Relaxed structures: MoWN2

In MoWN2, one W atom in 8 (site 1 of 2) was replaced by Cr or In. All runs used one cell of 32 atoms, in which the atoms and the lattice relaxed.

Cr substituting for W (site 1 of 2) in MoWN2 (P3m1), 1 in 8, relaxed in PBEsol (VASP) (doubtful):
{"group": "P3m1", "cell": {"a": 5.648, "c": 11.35}, "sites": [["Cr", "1a", 0, 0, 0.2482], ["Mo", "1a", 0, 0, 0.0031], ["Mo", "1a", 0, 0, 0.7514], ["Mo", "3d", 0.0006, 0.5003, 0.7515], ["Mo", "3d", 0.0021, 0.5011, 0.9994], ["N", "1b", "1/3", "2/3", 0.1314], ["N", "1b", "1/3", "2/3", 0.3673], ["N", "1c", "2/3", "1/3", 0.6277], ["N", "1c", "2/3", "1/3", 0.8729], ["N", "3d", 0.1664, 0.3328, 0.6287], ["N", "3d", 0.1664, 0.3328, 0.8723], ["N", "3d", 0.3294, 0.1647, 0.1311], ["N", "3d", 0.3303, 0.1651, 0.3685], ["W", "1a", 0, 0, 0.4964], ["W", "3d", 0.0018, 0.5009, 0.5005], ["W", "3d", 0.5004, 0.0008, 0.2486]]}

In substituting for W (site 1 of 2) in MoWN2 (P3m1), 1 in 8, relaxed in PBEsol (VASP):
{"group": "P3m1", "cell": {"a": 5.702, "c": 11.438}, "sites": [["In", "1a", 0, 0, 0.2483], ["Mo", "1a", 0, 0, 0.7519], ["Mo", "1a", 0, 0, 0.9983], ["Mo", "3d", 0.0106, 0.5053, 0.9975], ["Mo", "3d", 0.5009, 0.0018, 0.7514], ["N", "1b", "1/3", "2/3", 0.1329], ["N", "1b", "1/3", "2/3", 0.3654], ["N", "1c", "2/3", "1/3", 0.6237], ["N", "1c", "2/3", "1/3", 0.874], ["N", "3d", 0.1669, 0.3338, 0.6316], ["N", "3d", 0.1672, 0.3344, 0.8693], ["N", "3d", 0.344, 0.172, 0.3815], ["N", "3d", 0.3449, 0.1725, 0.1185], ["W", "1a", 0, 0, 0.5026], ["W", "3d", 0.0111, 0.5055, 0.5028], ["W", "3d", 0.5003, 0.0006, 0.2485]]}
